Relaxed structures: YRu6As4

In YRu6As4, one As atom in 12 (9-fold site) was replaced by Si, Ge or Pb. All runs used one cell of 33 atoms, in which the atoms and the lattice relaxed.

YRu6As4 (P-6m2), relaxed in vdW-DF3-opt1 (Quantum ESPRESSO):
{"group": "P-6m2", "cell": {"a": 7.112, "c": 3.826}, "sites": [["As", "1e", "2/3", "1/3", 0], ["As", "3k", 0.1896, 0.3792, 0.5], ["Ru", "3j", 0.0714, 0.5357, 0], ["Ru", "3k", 0.4011, 0.2006, 0.5], ["Y", "1a", 0, 0, 0]]}

YRu6As4 (P-6m2), relaxed in HSE06 (our DFT code):
{"group": "P-6m2", "cell": {"a": 7.088, "c": 3.799}, "sites": [["As", "1c", "1/3", "2/3", 0], ["As", "3k", 0.3791, 0.1896, 0.5], ["Ru", "3j", 0.5358, 0.0717, 0], ["Ru", "3k", 0.2012, 0.4024, 0.5], ["Y", "1a", 0, 0, 0]]}

Si substituting for As (9-fold site) in YRu6As4 (P-6m2), 1 in 12, relaxed in r2SCAN (our DFT code):
{"group": "R32", "cell": {"a": 12.327, "c": 11.458}, "sites": [["As", "6c", 0, 0, 0.3318], ["As", "9e", 0, 0.5225, 0.5], ["As", "18f", 0.0003, 0.5228, 0.8332], ["Ru", "9d", 0, 0.7979, 0], ["Ru", "9e", 0, 0.1326, 0.5], ["Ru", "18f", 0, 0.1313, 0.8365], ["Ru", "18f", 0.0006, 0.7978, 0.6673], ["Si", "3a", 0, 0, 0], ["Y", "9d", 0, 0.3331, 0]]}

Si substituting for As (9-fold site) in YRu6As4 (P-6m2), 1 in 12, relaxed in PBEsol (our DFT code):
{"group": "R32", "cell": {"a": 12.246, "c": 11.42}, "sites": [["As", "6c", 0, 0, 0.3319], ["As", "9e", 0, 0.5235, 0.5], ["As", "18f", 0.0003, 0.5238, 0.8331], ["Ru", "9d", 0, 0.798, 0], ["Ru", "9e", 0, 0.1324, 0.5], ["Ru", "18f", 0, 0.1313, 0.8363], ["Ru", "18f", 0.0004, 0.7979, 0.6672], ["Si", "3a", 0, 0, 0], ["Y", "9d", 0, 0.3334, 0]]}

Si substituting for As (9-fold site) in YRu6As4 (P-6m2), 1 in 12, relaxed in vdW-DF3-opt1 (Quantum ESPRESSO):
{"group": "R32", "cell": {"a": 12.304, "c": 11.446}, "sites": [["As", "6c", 0, 0, 0.3319], ["As", "9e", 0, 0.523, 0.5], ["As", "18f", 0.0003, 0.5232, 0.8331], ["Ru", "9d", 0, 0.7979, 0], ["Ru", "9e", 0, 0.1328, 0.5], ["Ru", "18f", 0, 0.1317, 0.8362], ["Ru", "18f", 0.0004, 0.7979, 0.6672], ["Si", "3a", 0, 0, 0], ["Y", "9d", 0, 0.3332, 0]]}

Si substituting for As (9-fold site) in YRu6As4 (P-6m2), 1 in 12, relaxed in HSE06 (our DFT code):
{"group": "R32", "cell": {"a": 12.254, "c": 11.381}, "sites": [["As", "6c", 0, 0, 0.3323], ["As", "9e", 0, 0.5234, 0.5], ["As", "18f", 0.0004, 0.5235, 0.8332], ["Ru", "9d", 0, 0.798, 0], ["Ru", "9e", 0, 0.1323, 0.5], ["Ru", "18f", 0.0001, 0.131, 0.8359], ["Ru", "18f", 0.0006, 0.7979, 0.6671], ["Si", "3a", 0, 0, 0], ["Y", "9d", 0, 0.3327, 0]]}

Ge substituting for As (9-fold site) in YRu6As4 (P-6m2), 1 in 12, relaxed in r2SCAN (our DFT code):
{"group": "R32", "cell": {"a": 12.352, "c": 11.482}, "sites": [["As", "6c", 0, 0, 0.3331], ["As", "9e", 0, 0.5229, 0.5], ["As", "18f", 0.0003, 0.5224, 0.8331], ["Ge", "3a", 0, 0, 0], ["Ru", "9d", 0, 0.7952, 0], ["Ru", "9e", 0, 0.1326, 0.5], ["Ru", "18f", 0.0003, 0.1329, 0.8329], ["Ru", "18f", 0.0007, 0.7978, 0.3335], ["Y", "9d", 0, 0.3326, 0]]}

Ge substituting for As (9-fold site) in YRu6As4 (P-6m2), 1 in 12, relaxed in PBEsol (our DFT code):
{"group": "R32", "cell": {"a": 12.269, "c": 11.443}, "sites": [["As", "6c", 0, 0, 0.3331], ["As", "9e", 0, 0.524, 0.5], ["As", "18f", 0.0003, 0.5235, 0.8331], ["Ge", "3a", 0, 0, 0], ["Ru", "9d", 0, 0.7955, 0], ["Ru", "9e", 0, 0.1324, 0.5], ["Ru", "18f", 0.0003, 0.1328, 0.8328], ["Ru", "18f", 0.0007, 0.7981, 0.3335], ["Y", "9d", 0, 0.3327, 0]]}

Ge substituting for As (9-fold site) in YRu6As4 (P-6m2), 1 in 12, relaxed in vdW-DF3-opt1 (Quantum ESPRESSO):
{"group": "R32", "cell": {"a": 12.326, "c": 11.466}, "sites": [["As", "6c", 0, 0, 0.333], ["As", "9e", 0, 0.5234, 0.5], ["As", "18f", 0.0003, 0.5229, 0.833], ["Ge", "3a", 0, 0, 0], ["Ru", "9d", 0, 0.7955, 0], ["Ru", "9e", 0, 0.1328, 0.5], ["Ru", "18f", 0.0003, 0.1332, 0.8329], ["Ru", "18f", 0.0007, 0.7981, 0.3335], ["Y", "9d", 0, 0.3328, 0]]}

Ge substituting for As (9-fold site) in YRu6As4 (P-6m2), 1 in 12, relaxed in HSE06 (our DFT code):
{"group": "R32", "cell": {"a": 12.279, "c": 11.403}, "sites": [["As", "6c", 0, 0, 0.3332], ["As", "9e", 0, 0.5239, 0.5], ["As", "18f", 0.0004, 0.5231, 0.8331], ["Ge", "3a", 0, 0, 0], ["Ru", "9d", 0, 0.7953, 0], ["Ru", "9e", 0, 0.1323, 0.5], ["Ru", "18f", 0.0004, 0.1326, 0.8324], ["Ru", "18f", 0.0008, 0.7981, 0.3336], ["Y", "9d", 0, 0.3324, 0]]}

Pb substituting for As (9-fold site) in YRu6As4 (P-6m2), 1 in 12, relaxed in r2SCAN (our DFT code):
{"group": "R32", "cell": {"a": 12.467, "c": 11.545}, "sites": [["As", "6c", 0, 0, 0.337], ["As", "9e", 0, 0.5243, 0.5], ["As", "18f", 0.0003, 0.5212, 0.1667], ["Pb", "3a", 0, 0, 0], ["Ru", "9d", 0, 0.7862, 0], ["Ru", "9e", 0, 0.1331, 0.5], ["Ru", "18f", 0.0012, 0.1379, 0.8217], ["Ru", "18f", 0.0049, 0.8003, 0.336], ["Y", "9d", 0, 0.3299, 0]]}

Pb substituting for As (9-fold site) in YRu6As4 (P-6m2), 1 in 12, relaxed in PBEsol (our DFT code):
{"group": "R32", "cell": {"a": 12.379, "c": 11.506}, "sites": [["As", "6c", 0, 0, 0.3371], ["As", "9e", 0, 0.5254, 0.5], ["As", "18f", 0.0001, 0.5222, 0.1667], ["Pb", "3a", 0, 0, 0], ["Ru", "9d", 0, 0.7866, 0], ["Ru", "9e", 0, 0.133, 0.5], ["Ru", "18f", 0.0013, 0.1375, 0.8217], ["Ru", "18f", 0.0046, 0.8003, 0.3359], ["Y", "9d", 0, 0.3298, 0]]}

Pb substituting for As (9-fold site) in YRu6As4 (P-6m2), 1 in 12, relaxed in vdW-DF3-opt1 (Quantum ESPRESSO):
{"group": "R32", "cell": {"a": 12.442, "c": 11.529}, "sites": [["As", "6c", 0, 0, 0.3372], ["As", "9e", 0, 0.5251, 0.5], ["As", "18f", 0.0002, 0.5216, 0.1668], ["Pb", "3a", 0, 0, 0], ["Ru", "9d", 0, 0.7863, 0], ["Ru", "9e", 0, 0.1334, 0.5], ["Ru", "18f", 0.0014, 0.1382, 0.8214], ["Ru", "18f", 0.0049, 0.8005, 0.336], ["Y", "9d", 0, 0.3297, 0]]}

Pb substituting for As (9-fold site) in YRu6As4 (P-6m2), 1 in 12, relaxed in HSE06 (our DFT code):
{"group": "R32", "cell": {"a": 12.392, "c": 11.459}, "sites": [["As", "6c", 0, 0, 0.3364], ["As", "9e", 0, 0.5254, 0.5], ["As", "18f", 0.0003, 0.522, 0.1668], ["Pb", "3a", 0, 0, 0], ["Ru", "9d", 0, 0.787, 0], ["Ru", "9e", 0, 0.1328, 0.5], ["Ru", "18f", 0.0013, 0.1378, 0.8222], ["Ru", "18f", 0.0045, 0.8004, 0.3357], ["Y", "9d", 0, 0.3304, 0]]}
